Tetragonal Co5IrNi2Si4 from first principles

This crystal was modelled from Ir3NiSi2 (P-4m2) by replacing 83.3% of the Ir by Co in an ordered pattern.

Method
We optimised the atoms and lattice with plane-wave r2SCAN in our DFT code, keeping the symmetry. We then ran RPA@r2SCAN (VASP) on the result. For comparison we relaxed it with PBEsol (our DFT code).

Computing times, on virtual CPUs of a shared AMD EPYC server
Method | k-points | One run
r2SCAN (our DFT code) | 6×6×6 | 70 s on 1 CPU
PBEsol (our DFT code) | 6×6×6 | 32 s on 1 CPU
r2SCAN+rVV10 (our DFT code) | 6×6×6 | 60 s on 1 CPU
RPA@r2SCAN (VASP) | n/a | not given
One run is the wall time to compute the 12-atom cell from scratch, at fixed geometry with those k-points, plus any analysis of its bands, orbitals and charges, which differs between methods. The RPA's time for a cell covers about twenty starts of its program, on the primitive cell and several k-meshes, which count as one run.

The properties listed below are for a state with no moment on Co or Ni. The RPA's numerical error is about 5 meV per atom in a crystal with a clear gap and 15 in one without, or at times three times that, so it doesn't resolve smaller differences. Its formation energies count from magnetic elements whose own energies can be 0.1 to 0.2 eV per atom off. The density of states is a broadened average over interpolated bands, and can be 20% or more from the value at the Fermi level itself.

Properties
Property | r2SCAN | PBEsol | RPA@r2SCAN
Formation energy (eV/atom) | −0.213 | −0.330 | −0.136
Volume per atom (Å³) | 12.33 | 12.25 | n/a
Bulk modulus (GPa) | n/a | 209 | n/a
Density of states within 0.4 eV of E_F (states/eV per atom) | 0.91 | 1.04 | n/a

It has no band gap in r2SCAN, and the states at the Fermi level are mainly Co d.

Stability
At 0 K, r2SCAN finds no imaginary vibration at the zone centre. Its r2SCAN energy of mixing from Ir3NiSi2 and Co3NiSi2 in the P-4m2 structure is +6 meV/atom. In RPA@r2SCAN (VASP), at the r2SCAN geometry, this crystal's energy of mixing from Ir3NiSi2 and Co3NiSi2 in the P-4m2 structure is 1.4 meV/atom.

Structure
data_Co5IrNi2Si4
_symmetry_space_group_name_H-M 'I-42m'
_symmetry_Int_Tables_number 121
_cell_length_a 5.288
_cell_length_b 5.288
_cell_length_c 10.581
_cell_angle_alpha 90
_cell_angle_beta 90
_cell_angle_gamma 90
loop_
_atom_site_label
_atom_site_fract_x
_atom_site_fract_y
_atom_site_fract_z
Si1 0.2436 0.2436 0.1253
Ni1 0 0.5 0.25
Co1 0 0 0.249
Co2 0 0 0
Ir1 0 0 0.5
Co3 0 0.5 0